Crystal record: AgCuAl (P-3m1)

This crystal was modelled from PtCuAl (P-3m1) by replacing Pt by Ag.

The geometry is from r2SCAN (our DFT code, 500 eV cutoff) under symmetry constraints. Values from the hybrid HSE06 (our DFT code) follow a separate relaxation.

Computing times, on virtual CPUs of a shared AMD EPYC server
Method | k-points | One run
r2SCAN (our DFT code) | 10×10×7 | 35 s on 1 CPU
r2SCAN (VASP) | 10×10×7 | not given
r2SCAN+SOC (our DFT code) | 10×10×7 | 46 s on 2 CPUs
r2SCAN-L (VASP) | 10×10×7 | not given
HSE12 (our DFT code) | 8×8×6 | 35 s on 4 CPUs
HSE06 (our DFT code) | 8×8×6 | 36 s on 4 CPUs
One run is the wall time to compute the 6-atom cell from scratch, at fixed geometry with those k-points, plus any analysis of its bands, orbitals and charges, which differs between methods.

A machine-learned potential finds that this structure, once disturbed, distorts and gains at least 29 meV per atom. The plasma energy is the unscreened one, from the bands' slopes on the Fermi surface, which was sampled on a fine grid of its own, and not on the k-mesh. It is not the plasmon's energy, which is shifted by transitions between bands. Among metals that have been measured, Drude fits to optical data mostly come within 10% of such values for simple and noble metals. They are up to about 40% lower for transition metals and their compounds, and lower still for strongly correlated ones. The mean over directions is a root mean square. The product ρλ of resistivity and mean free path follows from the Fermi surface alone, which was sampled on a fine grid of its own, and not on the k-mesh. It assumes one mean free path λ for all electrons, and gives neither ρ nor λ by itself. The smaller it is, the less resistivity a thin film's or wire's surfaces add. As a guide to real films it is rough: among metals that have been measured, fits to resistivity against thickness match it for some, and are larger for most, at times tenfold. The mean over directions is a harmonic one. HSE06 tends to make a metal's bands too wide and its moments too large, so a GGA is often nearer to measurement.

Property | Method and value
Formation energy (eV/atom) | r2SCAN gives −0.048, HSE06 gives −0.083
Volume per atom (Å³) | r2SCAN gives 14.42, HSE06 gives 14.75
Drude plasma energy (mean over directions), in eV | r2SCAN gives 7.87
Resistivity times mean free path, ρλ (mean over directions), in 10⁻¹⁶ Ω m² | r2SCAN gives 10.23

It has no band gap in r2SCAN. It has none in HSE12 or HSE06 either.

At 0 K, PBEsol in our DFT code finds almost no stiffness against one strain, though HSE06 finds no imaginary vibration at the zone centre.

data_AgCuAl
_symmetry_space_group_name_H-M 'P-3m1'
_symmetry_Int_Tables_number 164
_cell_length_a 4.325
_cell_length_b 4.325
_cell_length_c 5.34
_cell_angle_alpha 90
_cell_angle_beta 90
_cell_angle_gamma 120
loop_
_atom_site_label
_atom_site_fract_x
_atom_site_fract_y
_atom_site_fract_z
Al1 0.6667 0.3333 0.3385
Cu1 0 0 0
Cu2 0 0 0.5
Ag1 0.3333 0.6667 0.1669